Computed properties of Mg4In4Ga (Cm)

Mg4In4Ga was derived from Mg8Ga (I4/mmm) by replacing 50% of the Mg by In in an ordered pattern.

How was it computed?
The geometry is from r2SCAN (VASP, 450 eV cutoff) under symmetry constraints. Values from the machine-learned potential MACE-MPA-0 follow a separate relaxation.

Computing times, on virtual CPUs of a shared Intel Xeon server
Method | k-points | One run
r2SCAN (VASP) | 8×8×8 | not given
r2SCAN (GPAW) | 8×8×8 | 13 min on 8 CPUs
rMGGAC (VASP) | 8×8×8 | not given
MS-PBEl (VASP) | 8×8×8 | not given
MACE-MPA-0 | n/a | under 1 s on 1 CPU
One run is the wall time to compute the 9-atom cell from scratch, at fixed geometry with those k-points, plus any analysis of its bands, orbitals and charges, which differs between methods.

The density of states is a broadened average over interpolated bands, and can be 20% or more from the value at the Fermi level itself.

Where are the atoms?
data_Mg4In4Ga
_symmetry_space_group_name_H-M 'Cm'
_symmetry_Int_Tables_number 8
_cell_length_a 13.691
_cell_length_b 4.322
_cell_length_c 9.309
_cell_angle_alpha 90
_cell_angle_beta 132.51
_cell_angle_gamma 90
loop_
_atom_site_label
_atom_site_fract_x
_atom_site_fract_y
_atom_site_fract_z
Mg1 0.3379 0 0.9906
In1 0.6727 0 0.0107
Mg2 0.6593 0 0.3278
In2 0.3355 0 0.6678
Mg3 0.3305 0 0.3307
In3 0.6556 0 0.6552
Mg4 0.0024 0 0.6812
In4 0.9878 0 0.3168
Ga1 0.0183 0 0.0192

What is known of its stability?
At 0 K, MACE-MPA-0 finds no imaginary vibration in a supercell of 72 atoms.

What does the calculation predict?
Property | r2SCAN | MACE-MPA-0
Formation energy (eV/atom) | −0.074 | −0.061
Volume per atom (Å³) | 22.56 | 23.40
Bulk modulus (GPa) | n/a | 39
Density of states within 0.4 eV of E_F (states/eV per atom) | 0.38 | n/a

It has no band gap in r2SCAN.